Relaxed structures: In2Al3P2As3

In In2Al3P2As3, every In atom was replaced by B or Ga. Each began in the structure of In2Al3P2As3, and the atoms and the lattice relaxed within its symmetry.

In2Al3P2As3 (R3m), relaxed in r2SCAN (VASP):
{"group": "R3m", "cell": {"a": 4.074, "c": 50.049}, "sites": [["Al", "3a", 0, 0, 0.1969], ["Al", "3a", 0, 0, 0.4037], ["Al", "3a", 0, 0, 0.7986], ["As", "3a", 0, 0, 0.0546], ["As", "3a", 0, 0, 0.2456], ["As", "3a", 0, 0, 0.8478], ["In", "3a", 0, 0, 0.0018], ["In", "3a", 0, 0, 0.5996], ["P", "3a", 0, 0, 0.4511], ["P", "3a", 0, 0, 0.6503]]}

In2Al3P2As3 (R3m), relaxed in PBEsol (VASP):
{"group": "R3m", "cell": {"a": 4.07, "c": 49.947}, "sites": [["Al", "3a", 0, 0, 0.2016], ["Al", "3a", 0, 0, 0.5964], ["Al", "3a", 0, 0, 0.8031], ["As", "3a", 0, 0, 0.1522], ["As", "3a", 0, 0, 0.7542], ["As", "3a", 0, 0, 0.9455], ["In", "3a", 0, 0, 0.4003], ["In", "3a", 0, 0, 0.9983], ["P", "3a", 0, 0, 0.3497], ["P", "3a", 0, 0, 0.5488]]}

In2Al3P2As3 (R3m), relaxed in rSCAN (VASP):
{"group": "R3m", "cell": {"a": 4.072, "c": 50.027}, "sites": [["Al", "3a", 0, 0, 0.2014], ["Al", "3a", 0, 0, 0.5963], ["Al", "3a", 0, 0, 0.8031], ["As", "3a", 0, 0, 0.1522], ["As", "3a", 0, 0, 0.7544], ["As", "3a", 0, 0, 0.9454], ["In", "3a", 0, 0, 0.4004], ["In", "3a", 0, 0, 0.9982], ["P", "3a", 0, 0, 0.3497], ["P", "3a", 0, 0, 0.5489]]}

In2Al3P2As3 (R3m), relaxed in LDA (SIESTA):
{"group": "R3m", "cell": {"a": 4.049, "c": 49.672}, "sites": [["Al", "3a", 0, 0, 0.2015], ["Al", "3a", 0, 0, 0.5965], ["Al", "3a", 0, 0, 0.8031], ["As", "3a", 0, 0, 0.1522], ["As", "3a", 0, 0, 0.7542], ["As", "3a", 0, 0, 0.9455], ["In", "3a", 0, 0, 0.4003], ["In", "3a", 0, 0, 0.9982], ["P", "3a", 0, 0, 0.3497], ["P", "3a", 0, 0, 0.5489]]}

B2Al3P2As3 (R3m), relaxed in r2SCAN (VASP):
{"group": "R3m", "cell": {"a": 3.7, "c": 46.167}, "sites": [["Al", "3a", 0, 0, 0.2061], ["Al", "3a", 0, 0, 0.3954], ["Al", "3a", 0, 0, 0.7987], ["As", "3a", 0, 0, 0.0407], ["As", "3a", 0, 0, 0.2594], ["As", "3a", 0, 0, 0.8513], ["B", "3a", 0, 0, 0.6071], ["B", "3a", 0, 0, 0.9957], ["P", "3a", 0, 0, 0.4463], ["P", "3a", 0, 0, 0.6493]]}

B2Al3P2As3 (R3m), relaxed in PBEsol (VASP):
{"group": "R3m", "cell": {"a": 3.684, "c": 46.282}, "sites": [["Al", "3a", 0, 0, 0.2066], ["Al", "3a", 0, 0, 0.3954], ["Al", "3a", 0, 0, 0.7988], ["As", "3a", 0, 0, 0.0402], ["As", "3a", 0, 0, 0.2599], ["As", "3a", 0, 0, 0.8513], ["B", "3a", 0, 0, 0.6072], ["B", "3a", 0, 0, 0.9953], ["P", "3a", 0, 0, 0.4461], ["P", "3a", 0, 0, 0.6493]]}

B2Al3P2As3 (R3m), relaxed in rSCAN (VASP):
{"group": "R3m", "cell": {"a": 3.697, "c": 46.141}, "sites": [["Al", "3a", 0, 0, 0.2061], ["Al", "3a", 0, 0, 0.3954], ["Al", "3a", 0, 0, 0.7987], ["As", "3a", 0, 0, 0.0407], ["As", "3a", 0, 0, 0.2594], ["As", "3a", 0, 0, 0.8513], ["B", "3a", 0, 0, 0.6071], ["B", "3a", 0, 0, 0.9957], ["P", "3a", 0, 0, 0.4463], ["P", "3a", 0, 0, 0.6492]]}

B2Al3P2As3 (R3m), relaxed in LDA (SIESTA):
{"group": "R3m", "cell": {"a": 3.666, "c": 46.041}, "sites": [["Al", "3a", 0, 0, 0.2012], ["Al", "3a", 0, 0, 0.6046], ["Al", "3a", 0, 0, 0.7935], ["As", "3a", 0, 0, 0.1487], ["As", "3a", 0, 0, 0.7404], ["As", "3a", 0, 0, 0.9596], ["B", "3a", 0, 0, 0.0046], ["B", "3a", 0, 0, 0.393], ["P", "3a", 0, 0, 0.3506], ["P", "3a", 0, 0, 0.5538]]}

Ga2Al3P2As3 (R3m), relaxed in r2SCAN (VASP):
{"group": "R3m", "cell": {"a": 3.952, "c": 48.413}, "sites": [["Al", "3a", 0, 0, 0.2001], ["Al", "3a", 0, 0, 0.4007], ["Al", "3a", 0, 0, 0.7985], ["As", "3a", 0, 0, 0.0499], ["As", "3a", 0, 0, 0.2507], ["As", "3a", 0, 0, 0.8493], ["Ga", "3a", 0, 0, 0.6016], ["Ga", "3a", 0, 0, 0.9992], ["P", "3a", 0, 0, 0.4497], ["P", "3a", 0, 0, 0.6504]]}

Ga2Al3P2As3 (R3m), relaxed in PBEsol (VASP):
{"group": "R3m", "cell": {"a": 3.95, "c": 48.398}, "sites": [["Al", "3a", 0, 0, 0.2016], ["Al", "3a", 0, 0, 0.5994], ["Al", "3a", 0, 0, 0.7998], ["As", "3a", 0, 0, 0.1508], ["As", "3a", 0, 0, 0.7491], ["As", "3a", 0, 0, 0.9503], ["Ga", "3a", 0, 0, 0.0009], ["Ga", "3a", 0, 0, 0.3982], ["P", "3a", 0, 0, 0.3496], ["P", "3a", 0, 0, 0.5503]]}

Ga2Al3P2As3 (R3m), relaxed in rSCAN (VASP):
{"group": "R3m", "cell": {"a": 3.951, "c": 48.43}, "sites": [["Al", "3a", 0, 0, 0.2016], ["Al", "3a", 0, 0, 0.5994], ["Al", "3a", 0, 0, 0.8], ["As", "3a", 0, 0, 0.1509], ["As", "3a", 0, 0, 0.7493], ["As", "3a", 0, 0, 0.95], ["Ga", "3a", 0, 0, 0.0007], ["Ga", "3a", 0, 0, 0.3982], ["P", "3a", 0, 0, 0.3495], ["P", "3a", 0, 0, 0.5504]]}

Ga2Al3P2As3 (R3m), relaxed in LDA (SIESTA):
{"group": "R3m", "cell": {"a": 3.931, "c": 48.152}, "sites": [["Al", "3a", 0, 0, 0.2015], ["Al", "3a", 0, 0, 0.5994], ["Al", "3a", 0, 0, 0.7999], ["As", "3a", 0, 0, 0.1508], ["As", "3a", 0, 0, 0.7493], ["As", "3a", 0, 0, 0.9501], ["Ga", "3a", 0, 0, 0.0009], ["Ga", "3a", 0, 0, 0.3983], ["P", "3a", 0, 0, 0.3496], ["P", "3a", 0, 0, 0.5503]]}

Ga2Al3P2As3 (R3m), held on the lattice of In2Al3P2As3, relaxed in r2SCAN (VASP):
{"group": "R3m", "cell": {"a": 4.074, "c": 50.05}, "sites": [["Al", "3a", 0, 0, 0.2015], ["Al", "3a", 0, 0, 0.5993], ["Al", "3a", 0, 0, 0.8], ["As", "3a", 0, 0, 0.1507], ["As", "3a", 0, 0, 0.7493], ["As", "3a", 0, 0, 0.9499], ["Ga", "3a", 0, 0, 0.0007], ["Ga", "3a", 0, 0, 0.3984], ["P", "3a", 0, 0, 0.3498], ["P", "3a", 0, 0, 0.5504]]}

Ga2Al3P2As3 (R3m), held on the lattice of In2Al3P2As3, relaxed in PBEsol (VASP):
{"group": "R3m", "cell": {"a": 4.07, "c": 49.946}, "sites": [["Al", "3a", 0, 0, 0.2001], ["Al", "3a", 0, 0, 0.4007], ["Al", "3a", 0, 0, 0.7985], ["As", "3a", 0, 0, 0.0499], ["As", "3a", 0, 0, 0.2509], ["As", "3a", 0, 0, 0.8493], ["Ga", "3a", 0, 0, 0.6017], ["Ga", "3a", 0, 0, 0.9992], ["P", "3a", 0, 0, 0.4496], ["P", "3a", 0, 0, 0.6503]]}

Ga2Al3P2As3 (R3m), held on the lattice of In2Al3P2As3, relaxed in rSCAN (VASP):
{"group": "R3m", "cell": {"a": 4.072, "c": 50.027}, "sites": [["Al", "3a", 0, 0, 0.2], ["Al", "3a", 0, 0, 0.4007], ["Al", "3a", 0, 0, 0.7985], ["As", "3a", 0, 0, 0.0501], ["As", "3a", 0, 0, 0.2507], ["As", "3a", 0, 0, 0.8493], ["Ga", "3a", 0, 0, 0.6016], ["Ga", "3a", 0, 0, 0.9993], ["P", "3a", 0, 0, 0.4496], ["P", "3a", 0, 0, 0.6502]]}

Ga2Al3P2As3 (R3m), held on the lattice of In2Al3P2As3, relaxed in LDA (SIESTA):
{"group": "R3m", "cell": {"a": 4.049, "c": 49.673}, "sites": [["Al", "3a", 0, 0, 0.2015], ["Al", "3a", 0, 0, 0.5994], ["Al", "3a", 0, 0, 0.7999], ["As", "3a", 0, 0, 0.1507], ["As", "3a", 0, 0, 0.7492], ["As", "3a", 0, 0, 0.95], ["Ga", "3a", 0, 0, 0.0008], ["Ga", "3a", 0, 0, 0.3984], ["P", "3a", 0, 0, 0.3497], ["P", "3a", 0, 0, 0.5504]]}
